Relaxed structures: Li16Nb2N8O

In Li16Nb2N8O, every Nb atom was replaced by Sb or Ta. Each began in the structure of Li16Nb2N8O, and the atoms and the lattice relaxed within its symmetry.

Li16Ta2N8O (R-3), relaxed in PBE (VASP):
{"group": "R-3", "cell": {"a": 5.98, "c": 25.474}, "sites": [["Li", "6c", 0, 0, 0.0773], ["Li", "6c", 0, 0, 0.4178], ["Li", "18f", 0.0085, 0.6407, 0.3096], ["Li", "18f", 0.0254, 0.6343, 0.8086], ["N", "6c", 0, 0, 0.3264], ["N", "18f", 0.001, 0.6888, 0.2245], ["O", "3a", 0, 0, 0], ["Ta", "6c", 0, 0, 0.2493]]}
